Crystal record: Ba2TiO3F2 (P4/nmm)

Ba2TiO3F2 was derived from Sr2TiO3F2 (P4/nmm) by replacing Sr by Ba.

Method
We optimised the atoms and lattice with plane-wave HSE06 in VASP, keeping the symmetry. For comparison we relaxed it with r2SCAN (VASP) and the machine-learned potential SevenNet-l3i5.

Computing times, on virtual CPUs of a shared Intel Xeon server
Method | k-points | One run
HSE06 (VASP) | 4×4×1 | 11 min on 16 CPUs
r2SCAN (VASP) | 7×7×2 | 5.5 min on 4 CPUs
PBEsol0 (VASP) | 4×4×1 | 7.3 min on 16 CPUs
SevenNet-l3i5 | n/a | under 1 s on 1 CPU
One run is the wall time to compute the 16-atom cell from scratch, at fixed geometry with those k-points, plus any analysis of its bands, orbitals and charges, which differs between methods. Semilocal runs correct the energies, forces and stresses of HSE06 (VASP) for a coarse k-mesh, and a single run's time leaves them out.

The HSE06 k-mesh is coarse, which can put its gap about 0.05 eV off.

Properties
Property | Method and value
Band gap (eV) | HSE06 gives 3.87, r2SCAN gives 2.67
Formation energy (eV/atom) | HSE06 gives −3.511, r2SCAN gives −3.672, SevenNet-l3i5 gives −3.348
Volume per atom (Å³) | HSE06 gives 15.62, r2SCAN gives 15.62, SevenNet-l3i5 gives 16.26
Bulk modulus (GPa) | SevenNet-l3i5 gives 82
Harmonic-mean electron mass (m_e) | HSE06 gives 0.866, r2SCAN gives 0.915

In HSE06 the gap is indirect; the valence edge is mainly O p; the conduction edge is mainly Ti d. LMBJ in the program VASP has no result, as it failed a test of convergence. mBJ in the program VASP has no result, as it failed a test of convergence.

Stability
At 0 K, SevenNet-l3i5 finds no imaginary vibration in a supercell of 64 atoms.

Structure
The crystal is tetragonal (P4/nmm). Its primitive cell in extended XYZ format, in Å:
16
Lattice="-3.8868 0 0 0 -3.8868 0 0 0 16.5458" pbc="T T T"
O -1.943 0 13.964
O 0 -1.943 2.582
O 0 0 4.751
O -1.943 -1.943 11.795
O -1.943 -1.943 4.751
O 0 0 11.795
F 0 0 0
F -1.943 -1.943 0
F -1.943 0 9.317
F 0 -1.943 7.229
Ti -1.943 0 12.244
Ti 0 -1.943 4.302
Ba -1.943 0 1.691
Ba 0 -1.943 14.855
Ba -1.943 0 6.518
Ba 0 -1.943 10.028